Relaxed structures: SrO

In SrO, a fraction x of the Sr atoms was replaced by Ca. Every composition used one cell of 8 atoms with 4 of these sites, and the atoms and the lattice relaxed.

SrO (Fm-3m), relaxed in OFR2 (VASP):
{"group": "Fm-3m", "cell": {"a": 5.137}, "sites": [["O", "4b", 0, 0, 0.5], ["Sr", "4a", 0, 0, 0]]}

Sr3CaO4 (Pm-3m), relaxed in OFR2 (VASP):
{"group": "Pm-3m", "cell": {"a": 5.06}, "sites": [["Ca", "1a", 0, 0, 0], ["O", "1b", 0.5, 0.5, 0.5], ["O", "3d", 0, 0, 0.5], ["Sr", "3c", 0, 0.5, 0.5]]}

Sr3CaO4 (Pm-3m), relaxed in WC (SIESTA):
{"group": "Pm-3m", "cell": {"a": 5.056}, "sites": [["Ca", "1a", 0, 0, 0], ["O", "1b", 0.5, 0.5, 0.5], ["O", "3d", 0, 0, 0.5], ["Sr", "3c", 0, 0.5, 0.5]]}

SrCaO2 (P4/mmm), relaxed in AM05 (VASP):
{"group": "P4/mmm", "cell": {"a": 3.527, "c": 4.983}, "sites": [["Ca", "1a", 0, 0, 0], ["O", "1b", 0, 0, 0.5], ["O", "1c", 0.5, 0.5, 0], ["Sr", "1d", 0.5, 0.5, 0.5]]}

SrCaO2 (P4/mmm), relaxed in OFR2 (VASP):
{"group": "P4/mmm", "cell": {"a": 3.519, "c": 4.971}, "sites": [["Ca", "1a", 0, 0, 0], ["O", "1b", 0, 0, 0.5], ["O", "1c", 0.5, 0.5, 0], ["Sr", "1d", 0.5, 0.5, 0.5]]}

SrCaO2 (P4/mmm), relaxed in WC (SIESTA):
{"group": "P4/mmm", "cell": {"a": 3.518, "c": 4.971}, "sites": [["Ca", "1a", 0, 0, 0], ["O", "1b", 0, 0, 0.5], ["O", "1c", 0.5, 0.5, 0], ["Sr", "1d", 0.5, 0.5, 0.5]]}

SrCa3O4 (Pm-3m), relaxed in r2SCAN+D4 (our DFT code):
{"group": "Pm-3m", "cell": {"a": 4.891}, "sites": [["Ca", "3d", 0, 0, 0.5], ["O", "1a", 0, 0, 0], ["O", "3c", 0, 0.5, 0.5], ["Sr", "1b", 0.5, 0.5, 0.5]]}
